Relaxed structures: Pb3CdSe2Te2

In Pb3CdSe2Te2, every Cd atom was replaced by Mg, Zn or Hg. Each began in the structure of Pb3CdSe2Te2, and the atoms and the lattice relaxed within its symmetry.

Pb3CdSe2Te2 (R3m), relaxed in LDA (VASP):
{"group": "R3m", "cell": {"a": 4.322, "c": 42.12}, "sites": [["Cd", "3a", 0, 0, 0.3774], ["Pb", "3a", 0, 0, 0.1191], ["Pb", "3a", 0, 0, 0.6254], ["Pb", "3a", 0, 0, 0.878], ["Se", "3a", 0, 0, 0.2518], ["Se", "3a", 0, 0, 0.7445], ["Te", "3a", 0, 0, 0.0056], ["Te", "3a", 0, 0, 0.4984]]}

Pb3CdSe2Te2 (R3m), relaxed in OFR2 (VASP):
{"group": "R3m", "cell": {"a": 4.365, "c": 42.63}, "sites": [["Cd", "3a", 0, 0, 0.3773], ["Pb", "3a", 0, 0, 0.1193], ["Pb", "3a", 0, 0, 0.6253], ["Pb", "3a", 0, 0, 0.8778], ["Se", "3a", 0, 0, 0.2517], ["Se", "3a", 0, 0, 0.7448], ["Te", "3a", 0, 0, 0.0053], ["Te", "3a", 0, 0, 0.4985]]}

Pb3MgSe2Te2 (R3m), relaxed in OFR2 (VASP):
{"group": "R3m", "cell": {"a": 4.323, "c": 42.84}, "sites": [["Mg", "3a", 0, 0, 0.3781], ["Pb", "3a", 0, 0, 0.1192], ["Pb", "3a", 0, 0, 0.6265], ["Pb", "3a", 0, 0, 0.8783], ["Se", "3a", 0, 0, 0.2516], ["Se", "3a", 0, 0, 0.7424], ["Te", "3a", 0, 0, 0.0061], ["Te", "3a", 0, 0, 0.4978]]}

Pb3ZnSe2Te2 (R3m), unstable to distortion according to a learned potential, relaxed in HSE06 (our DFT code):
{"group": "R3m", "cell": {"a": 4.344, "c": 44.544}, "sites": [["Pb", "3a", 0, 0, 0.1148], ["Pb", "3a", 0, 0, 0.6238], ["Pb", "3a", 0, 0, 0.8742], ["Se", "3a", 0, 0, 0.2567], ["Se", "3a", 0, 0, 0.7475], ["Te", "3a", 0, 0, 0.013], ["Te", "3a", 0, 0, 0.5012], ["Zn", "3a", 0, 0, 0.3689]]}

Pb3ZnSe2Te2 (R3m), unstable to distortion according to a learned potential, relaxed in OFR2 (VASP):
{"group": "R3m", "cell": {"a": 4.296, "c": 42.87}, "sites": [["Pb", "3a", 0, 0, 0.1156], ["Pb", "3a", 0, 0, 0.6255], ["Pb", "3a", 0, 0, 0.8759], ["Se", "3a", 0, 0, 0.255], ["Se", "3a", 0, 0, 0.7448], ["Te", "3a", 0, 0, 0.0114], ["Te", "3a", 0, 0, 0.4994], ["Zn", "3a", 0, 0, 0.3723]]}

Pb3HgSe2Te2 (R3m), unstable to distortion according to a learned potential, relaxed in LDA (VASP):
{"group": "R3m", "cell": {"a": 4.342, "c": 41.924}, "sites": [["Hg", "3a", 0, 0, 0.6235], ["Pb", "3a", 0, 0, 0.1224], ["Pb", "3a", 0, 0, 0.375], ["Pb", "3a", 0, 0, 0.8813], ["Se", "3a", 0, 0, 0.254], ["Se", "3a", 0, 0, 0.7479], ["Te", "3a", 0, 0, 0.5012], ["Te", "3a", 0, 0, 0.9947]]}

Pb3HgSe2Te2 (R3m), unstable to distortion according to a learned potential, relaxed in OFR2 (VASP):
{"group": "R3m", "cell": {"a": 4.39, "c": 42.445}, "sites": [["Hg", "3a", 0, 0, 0.3757], ["Pb", "3a", 0, 0, 0.1185], ["Pb", "3a", 0, 0, 0.6246], ["Pb", "3a", 0, 0, 0.8771], ["Se", "3a", 0, 0, 0.2525], ["Se", "3a", 0, 0, 0.7469], ["Te", "3a", 0, 0, 0.0054], ["Te", "3a", 0, 0, 0.4993]]}

Pb3MgSe2Te2 (R3m), held on the lattice of Pb3CdSe2Te2, relaxed in HSE06 (our DFT code):
{"group": "R3m", "cell": {"a": 4.406, "c": 43.063}, "sites": [["Mg", "3a", 0, 0, 0.6214], ["Pb", "3a", 0, 0, 0.1214], ["Pb", "3a", 0, 0, 0.3733], ["Pb", "3a", 0, 0, 0.8804], ["Se", "3a", 0, 0, 0.2578], ["Se", "3a", 0, 0, 0.7489], ["Te", "3a", 0, 0, 0.5025], ["Te", "3a", 0, 0, 0.9944]]}

Pb3MgSe2Te2 (R3m), held on the lattice of Pb3CdSe2Te2, relaxed in OFR2 (VASP):
{"group": "R3m", "cell": {"a": 4.365, "c": 42.634}, "sites": [["Mg", "3a", 0, 0, 0.3781], ["Pb", "3a", 0, 0, 0.1192], ["Pb", "3a", 0, 0, 0.6264], ["Pb", "3a", 0, 0, 0.8783], ["Se", "3a", 0, 0, 0.2516], ["Se", "3a", 0, 0, 0.7425], ["Te", "3a", 0, 0, 0.0061], ["Te", "3a", 0, 0, 0.4979]]}
